Au2SnPSb (Amm2)

This crystal was derived from Au2GePSb (Amm2; itself made from Au2PbP2 by substitution) by replacing Ge by Sn.

The DFT code relaxed the cell in PBEsol, with the DFT code's soft PAW datasets, plane waves to 420 eV, Gaussian smearing of 0.1 eV.

Computing times, on virtual CPUs of a shared Intel Xeon (Granite Rapids) server
Method | k-points | One run
PBEsol | 3×10×10 | 3.6 min on 2 CPUs
r2SCAN | 3×10×10 | 6.6 min on 1 CPU
One run is the wall time to compute the 10-atom cell from scratch, at fixed geometry with those k-points, plus any analysis of its bands, orbitals and charges, which differs between methods.

An atom moved by 1.0 Å as the cell relaxed, so its bonds may not be those that it was built with. A machine-learned potential finds that this structure, once disturbed, distorts and gains at least 52 meV per atom. The density of states is a broadened average over interpolated bands, and can be 20% or more from the value at the Fermi level itself. The formation energy's elemental references include orthorhombic P.

The crystal is orthorhombic (Amm2). Its primitive cell in JSON:
{"lattice_angstrom": [[11.8338, 0.0, 0.0], [0.0, 1.7497, 6.0104], [0.0, -1.7497, 6.0104]], "species": ["P", "P", "Sn", "Sn", "Sb", "Sb", "Au", "Au", "Au", "Au"], "fractional": [[0.1907, 0.8021, 0.8021], [0.8093, 0.8021, 0.8021], [0.5, 0.4726, 0.4726], [0.0, 0.5363, 0.5363], [0.7111, 0.1929, 0.1929], [0.2889, 0.1929, 0.1929], [0.205, 0.9936, 0.9936], [0.5, 0.2449, 0.2449], [0.795, 0.9936, 0.9936], [0.0, 0.7689, 0.7689]]}

Property | PBEsol
Formation energy (eV/atom) | 0.082
Volume per atom (Å³) | 24.89
Density of states at E_F (states/eV per atom) | 0.32

It has no band gap in PBEsol. The machine-learned potential SevenNet-0 has no result, as it relaxes the crystal to another structure.

In PBEsol it is unstable against its elements.